Zr3CN (R3m)

The starting structure is that of Hf3N2 (R-3m), with Hf replaced by Zr and half of the N replaced by C in one ordered arrangement.

We optimised the atoms and lattice with plane-wave LDA, keeping the symmetry. We then ran r2SCAN on the result. For comparison we relaxed it with the machine-learned potential PET-OMat-S.

Computing times, on virtual CPUs of a shared Intel Xeon (Granite Rapids) server
Method | k-points | One run
LDA | 12×12×12 | 1.7 min on 1 CPU
r2SCAN | 12×12×12 | 2.8 min on 1 CPU
PET-OMat-S | n/a | under 1 s on 1 CPU
One run is the wall time to compute the 5-atom cell from scratch, at fixed geometry with those k-points, plus any analysis of its bands, orbitals and charges, which differs between methods.

The density of states is a broadened average over interpolated bands, and can be 20% or more from the value at the Fermi level itself. The formation energy's elemental references include diamond-cubic C.

{"space_group": "R3m (No. 160, hexagonal axes)", "abc_angstrom": [3.265, 3.265, 23.433], "angles": [90, 90, 120], "sites": [["C", "3a", 0, 0, 0.6093], ["N", "3a", 0, 0, 0.3911], ["Zr", "3a", 0, 0, 0.7746], ["Zr", "3a", 0, 0, 0.2244], ["Zr", "3a", 0, 0, 0.0007]]}

At 0 K, PET-OMat-S finds no imaginary vibration in a supercell of 80 atoms.

Property | LDA | PET-OMat-S | r2SCAN
Formation energy (eV/atom) | −1.274 | −1.146 | n/a
Volume per atom (Å³) | 14.42 | 15.16 | n/a
Bulk modulus (GPa) | n/a | 162 | n/a
Density of states within 0.4 eV of E_F (states/eV per atom) | 0.55 | n/a | 0.49

It has no band gap in LDA, and the states at the Fermi level are mainly Zr d.